Relaxed structures: BiSbSe3

In BiSbSe3, every Se atom was replaced by S or Te. Each began in the structure of BiSbSe3, and the atoms and the lattice relaxed within its symmetry.

BiSbS3 (R3m), held on the lattice of BiSbSe3, relaxed in PBE+D3(BJ) (VASP):
{"group": "R3m", "cell": {"a": 4.085, "c": 28.229}, "sites": [["Bi", "3a", 0, 0, 0.3968], ["S", "3a", 0, 0, 0.2219], ["S", "3a", 0, 0, 0.7807], ["S", "3a", 0, 0, 0.998], ["Sb", "3a", 0, 0, 0.6027]]}
